Monoclinic MgZn3W4O16 from first principles

MgZn3W4O16 was modelled from ZnWO4 (P2/c) by replacing 25% of the Zn by Mg in an ordered pattern.

VASP relaxed the cell in HSE06, with PBE PAW potentials (O, Mg, Zn, W_sv), a 520 eV cutoff, Gaussian smearing of 0.02 eV, 25% exact exchange screened at 0.2 1/Å, and energies, forces and stresses corrected to twice the k-points along each axis by r2SCAN's change. A copy was also relaxed with r2SCAN (VASP) and the machine-learned potential PET-OMAD-S.

Computing times, on virtual CPUs of a shared Intel Xeon server
Method | k-points | One run
HSE06 (VASP) | 2×2×2 | 17 min on 16 CPUs
r2SCAN (VASP) | 4×4×4 | 4.8 min on 16 CPUs
PET-OMAD-S | n/a | under 1 s on 1 CPU
One run is the wall time to compute the 24-atom cell from scratch, at fixed geometry with those k-points, plus any analysis of its bands, orbitals and charges, which differs between methods. Semilocal runs correct the energies, forces and stresses of HSE06 (VASP) for a coarse k-mesh, and a single run's time leaves them out.

Spin-orbit coupling is left out of the properties listed below, though the crystal holds W. The HSE06 k-mesh is coarse, which can put its gap about 0.1 eV off.

data_MgZn3W4O16
_symmetry_space_group_name_H-M 'C2'
_symmetry_Int_Tables_number 5
_cell_length_a 9.403
_cell_length_b 11.46
_cell_length_c 6.768
_cell_angle_alpha 90
_cell_angle_beta 133.26
_cell_angle_gamma 90
loop_
_atom_site_label
_atom_site_fract_x
_atom_site_fract_y
_atom_site_fract_z
O1 0.0527 0.062 0.3497
O2 0.0513 0.561 0.3476
O3 0.1954 0.6869 0.1467
O4 0.1983 0.1883 0.1515
O5 0.2363 0.4284 0.1858
O6 0.236 0.9273 0.1872
O7 0.0148 0.8221 0.3142
O8 0.0132 0.3215 0.3131
Mg1 0 0.5397 0
Zn1 0 0.0345 0
Zn2 0.2492 0.2153 0.5
W1 0.2506 0.2847 0.001
W2 0 0.9653 0.5
W3 0 0.4654 0.5

Method | Band gap (eV) | Formation energy (eV/atom) | Volume per atom (Å³) | Bulk modulus (GPa)
HSE06 | 4.56 | −2.093 | 11.07 | n/a
r2SCAN | 3.38 | −2.280 | 11.01 | n/a
PET-OMAD-S | n/a | n/a | 10.95 | 150

In HSE06 the conduction edge is mainly W d.

At 0 K, PET-OMAD-S finds no imaginary vibration at the zone centre.